Relaxed structures: BaCa2Sb2

One point defect at a time was put into BaCa2Sb2: Ca vacancy; Sb vacancy. The perfect cell has 30 atoms. Its lattice was held, and the atoms relaxed.

A neutral Ca vacancy in BaCa2Sb2 (P-3m1), 30-atom cell, spin-polarized, relaxed in LDA (VASP):
{"group": "P31m", "cell": {"a": 8.819, "c": 16.279}, "sites": [["Ba", "3c", 0, 0.3227, 0.0033], ["Ba", "3c", 0, 0.3426, 0.4992], ["Ca", "1a", 0, 0, 0.6755], ["Ca", "2b", "1/3", "2/3", 0.1799], ["Ca", "2b", "1/3", "2/3", 0.6826], ["Ca", "3c", 0, 0.6653, 0.8212], ["Ca", "3c", 0, 0.6878, 0.3126], ["Sb", "1a", 0, 0, 0.3987], ["Sb", "1a", 0, 0, 0.8724], ["Sb", "2b", "1/3", "2/3", 0.3713], ["Sb", "2b", "1/3", "2/3", 0.8783], ["Sb", "3c", 0, 0.6616, 0.1201], ["Sb", "3c", 0, 0.6652, 0.6263]]}

A neutral Sb vacancy in BaCa2Sb2 (P-3m1), 30-atom cell, relaxed in LDA (VASP):
{"group": "P31m", "cell": {"a": 8.819, "c": 16.279}, "sites": [["Ba", "3c", 0, 0.6543, 0.9975], ["Ba", "3c", 0, 0.6654, 0.5004], ["Ca", "1a", 0, 0, 0.3267], ["Ca", "1a", 0, 0, 0.8184], ["Ca", "2b", "1/3", "2/3", 0.3175], ["Ca", "2b", "1/3", "2/3", 0.8184], ["Ca", "3c", 0, 0.3214, 0.1804], ["Ca", "3c", 0, 0.3328, 0.6816], ["Sb", "1a", 0, 0, 0.6239], ["Sb", "2b", "1/3", "2/3", 0.125], ["Sb", "2b", "1/3", "2/3", 0.625], ["Sb", "3c", 0, 0.3311, 0.8775], ["Sb", "3c", 0, 0.3331, 0.3741]]}
